Computed properties of CsYbO2 (R-3m)

CsYbO2 was modelled from RbYbO2 (R-3m) by replacing Rb by Cs.

How was it computed?
The geometry is from HSE06 (VASP, 520 eV cutoff) under symmetry constraints. Values from r2SCAN (VASP) and the machine-learned potential MACE-MPA-0 follow a separate relaxation.

Computing times, on virtual CPUs of a shared Intel Xeon server
Method | k-points | One run
HSE06 (VASP) | 5×5×5 | 7.9 min on 6 CPUs
r2SCAN (VASP) | 10×10×10 | 2.1 min on 1 CPU
SCAN+rVV10 (VASP) | 10×10×10 | 2.7 min on 1 CPU
mBJ (VASP) | 10×10×10 | 2.1 min on 1 CPU
DD-RSH-CAM (VASP) | 5×5×5 | 6.3 min on 4 CPUs
HSE06+BSE (VASP) | 8×8×8 | 13 min on 16 CPUs
MACE-MPA-0 | n/a | under 1 s on 1 CPU
One run is the wall time to compute the 4-atom cell from scratch, at fixed geometry with those k-points, plus any analysis of its bands, orbitals and charges, which differs between methods. One run of DD-RSH-CAM (VASP) leaves out the run for its permittivity. Semilocal runs correct the energies, forces and stresses of HSE06 (VASP) for a coarse k-mesh, and a single run's time leaves them out. The time of a method with +BSE in its name includes its semilocal bands and screening, but not the run whose gap it borrows.

HSE06: The 4f electrons are frozen in the core as in Yb3+, so there are no 4f levels or moments. r2SCAN: The 4f electrons are frozen in the core as in Yb3+, so there are no 4f levels or moments. HSE06 (VASP): The Yb_3 pseudopotential probably shares the error of its neighbour Lu_3, which makes bonds to O and F up to about 1% shorter than in all-electron runs with the same functional, and volumes up to 4% smaller. r2SCAN (VASP): The Yb_3 pseudopotential probably shares the error of its neighbour Lu_3, which makes bonds to O and F up to about 1% shorter than in all-electron runs with the same functional, and volumes up to 4% smaller. The HSE06 k-mesh is coarse, which can put its gap about 0.05 eV off.

Where are the atoms?
The crystal is trigonal (R-3m). Its primitive cell in JSON:
{"lattice_angstrom": [[-3.4545, 0.0, 0.0], [1.7273, -2.9917, 0.0], [1.7273, 0.9972, 6.7986]], "species": ["O", "O", "Cs", "Yb"], "fractional": [[0.4406, 0.2203, 0.6609], [0.5594, 0.7797, 0.3391], [0.0, 0.0, 0.0], [0.0, 0.5, 0.5]]}

Yb has 6 O at 2.27 Å.

What is known of its stability?
At 0 K, PBEsol in the program VASP finds no imaginary vibration at the zone centre.

What does the calculation predict?
Band gap (eV): HSE06 gives 3.85, r2SCAN gives 2.94
Formation energy (eV/atom): r2SCAN gives −3.000, MACE-MPA-0 gives −1.981
Volume per atom (Å³): HSE06 gives 17.57, r2SCAN gives 17.66, MACE-MPA-0 gives 19.30
Bulk modulus (GPa): MACE-MPA-0 gives 54
Harmonic-mean electron mass (m_e): HSE06 gives 0.434, r2SCAN gives 0.447
Harmonic-mean hole mass (m_e): HSE06 gives 1.05, r2SCAN gives 1.15

In HSE06 the gap is indirect; the valence edge is mainly O p. The hybrid DD-RSH-CAM in the program VASP disagrees on the band gap, giving 5.03 eV. Excitons were added by the Bethe-Salpeter equation (HSE06+BSE, in VASP), on r2SCAN bands moved rigidly to the gap of HSE06. The equation's k-mesh and limited bands can put its refractive index 5% off, or 10% near the absorption edge. HSE06's gap is often 1 to 3 eV too narrow in a wide-gap crystal, and about 1 eV in a thin film, which puts the excitons too low by as much, and an index up to 15% too high. In HSE06+BSE, the mean refractive index at 589 nm is 2.03.